Relaxed structures: AsSbSeTe2

Hydrostatic pressure was applied to AsSbSeTe2. The atoms and the lattice relaxed at each pressure.

AsSbSeTe2 (C2), unstable to distortion according to a learned potential, relaxed in PBEsol (VASP):
{"group": "C2", "cell": {"a": 10.278, "b": 7.906, "c": 7.184, "beta": 105.1}, "sites": [["As", "4c", 0.1722, 0.3876, 0.439], ["Sb", "4c", 0.1869, 0.6433, 0.9639], ["Se", "4c", 0.1644, 0.0338, 0.6925], ["Te", "2a", 0, 0.3738, 0], ["Te", "2b", 0, 0.6299, 0.5], ["Te", "4c", 0.1348, 0.9334, 0.2204]]}

AsSbSeTe2 (C2), unstable to distortion according to a learned potential, relaxed in TPSS (VASP):
{"group": "C2", "cell": {"a": 10.455, "b": 8.454, "c": 7.274, "beta": 102.67}, "sites": [["As", "4c", 0.1741, 0.4057, 0.4499], ["Sb", "4c", 0.1806, 0.615, 0.9644], ["Se", "4c", 0.1709, 0.0404, 0.6971], ["Te", "2a", 0, 0.3639, 0], ["Te", "2b", 0, 0.6332, 0.5], ["Te", "4c", 0.1456, 0.9403, 0.2207]]}

AsSbSeTe2 (C2), unstable to distortion according to a learned potential, relaxed in LDA (CP2K):
{"group": "C2", "cell": {"a": 10.275, "b": 7.919, "c": 7.178, "beta": 105.51}, "sites": [["As", "4c", 0.1733, 0.3876, 0.4413], ["Sb", "4c", 0.189, 0.6414, 0.969], ["Se", "4c", 0.163, 0.0366, 0.6863], ["Te", "2a", 0, 0.3748, 0], ["Te", "2b", 0, 0.6273, 0.5], ["Te", "4c", 0.1333, 0.9333, 0.2174]]}

AsSbSeTe2 (C2), at 1 GPa, relaxed in PBEsol (VASP):
{"group": "C2", "cell": {"a": 10.205, "b": 7.716, "c": 7.155, "beta": 105.45}, "sites": [["As", "4c", 0.1708, 0.3804, 0.4346], ["Sb", "4c", 0.1858, 0.6522, 0.9606], ["Se", "4c", 0.1641, 0.0319, 0.6953], ["Te", "2a", 0, 0.3718, 0], ["Te", "2b", 0, 0.629, 0.5], ["Te", "4c", 0.1334, 0.9352, 0.2238]]}

AsSbSeTe2 (C2), at 1 GPa, relaxed in LDA (CP2K):
{"group": "C2", "cell": {"a": 10.213, "b": 7.738, "c": 7.148, "beta": 105.75}, "sites": [["As", "4c", 0.1721, 0.3811, 0.4371], ["Sb", "4c", 0.188, 0.6494, 0.9657], ["Se", "4c", 0.1628, 0.0344, 0.6899], ["Te", "2a", 0, 0.3739, 0], ["Te", "2b", 0, 0.6262, 0.5], ["Te", "4c", 0.132, 0.9351, 0.2212]]}

AsSbSeTe2 (C2), at 2 GPa, relaxed in PBEsol (VASP):
{"group": "C2", "cell": {"a": 10.102, "b": 7.598, "c": 7.135, "beta": 105.92}, "sites": [["As", "4c", 0.1688, 0.376, 0.4304], ["Sb", "4c", 0.1857, 0.6576, 0.9575], ["Se", "4c", 0.1634, 0.0312, 0.6961], ["Te", "2a", 0, 0.3694, 0], ["Te", "2b", 0, 0.6294, 0.5], ["Te", "4c", 0.1319, 0.9358, 0.2253]]}

AsSbSeTe2 (C2), at 2 GPa, relaxed in LDA (CP2K):
{"group": "C2", "cell": {"a": 10.131, "b": 7.624, "c": 7.119, "beta": 106.03}, "sites": [["As", "4c", 0.1701, 0.3768, 0.4331], ["Sb", "4c", 0.1876, 0.6548, 0.9624], ["Se", "4c", 0.1625, 0.0332, 0.6915], ["Te", "2a", 0, 0.3719, 0], ["Te", "2b", 0, 0.6269, 0.5], ["Te", "4c", 0.1311, 0.9358, 0.2232]]}

AsSbSeTe2 (C2), at 3 GPa, relaxed in PBEsol (VASP):
{"group": "C2", "cell": {"a": 10.02, "b": 7.498, "c": 7.134, "beta": 106.67}, "sites": [["As", "4c", 0.1697, 0.372, 0.4282], ["Sb", "4c", 0.187, 0.6609, 0.9558], ["Se", "4c", 0.1605, 0.0342, 0.6934], ["Te", "2a", 0, 0.3701, 0], ["Te", "2b", 0, 0.6266, 0.5], ["Te", "4c", 0.1291, 0.9346, 0.2239]]}

AsSbSeTe2 (C2), at 3 GPa, relaxed in LDA (CP2K):
{"group": "C2", "cell": {"a": 10.067, "b": 7.533, "c": 7.103, "beta": 106.32}, "sites": [["As", "4c", 0.1692, 0.3734, 0.4311], ["Sb", "4c", 0.1877, 0.6583, 0.9605], ["Se", "4c", 0.1618, 0.0331, 0.6917], ["Te", "2a", 0, 0.3712, 0], ["Te", "2b", 0, 0.6265, 0.5], ["Te", "4c", 0.1301, 0.9363, 0.2244]]}

AsSbSeTe2 (C2), at 4 GPa, relaxed in PBEsol (VASP):
{"group": "C2", "cell": {"a": 9.909, "b": 7.411, "c": 7.142, "beta": 107.43}, "sites": [["As", "4c", 0.1745, 0.3684, 0.4254], ["Sb", "4c", 0.1923, 0.6617, 0.9535], ["Se", "4c", 0.1546, 0.0446, 0.6881], ["Te", "2a", 0, 0.3735, 0], ["Te", "2b", 0, 0.6207, 0.5], ["Te", "4c", 0.1235, 0.9282, 0.2214]]}

AsSbSeTe2 (C2), at 4 GPa, relaxed in TPSS (VASP):
{"group": "C2", "cell": {"a": 10.076, "b": 7.569, "c": 7.175, "beta": 105.91}, "sites": [["As", "4c", 0.171, 0.3734, 0.4313], ["Sb", "4c", 0.1836, 0.6589, 0.9572], ["Se", "4c", 0.1627, 0.0339, 0.697], ["Te", "2a", 0, 0.3671, 0], ["Te", "2b", 0, 0.6266, 0.5], ["Te", "4c", 0.132, 0.9369, 0.2254]]}

AsSbSeTe2 (C2), at 4 GPa, relaxed in LDA (CP2K):
{"group": "C2", "cell": {"a": 9.909, "b": 7.466, "c": 7.126, "beta": 107.31}, "sites": [["As", "4c", 0.1758, 0.3706, 0.4271], ["Sb", "4c", 0.194, 0.6574, 0.9582], ["Se", "4c", 0.1537, 0.0474, 0.6844], ["Te", "2a", 0, 0.3741, 0], ["Te", "2b", 0, 0.6189, 0.5], ["Te", "4c", 0.1239, 0.928, 0.22]]}
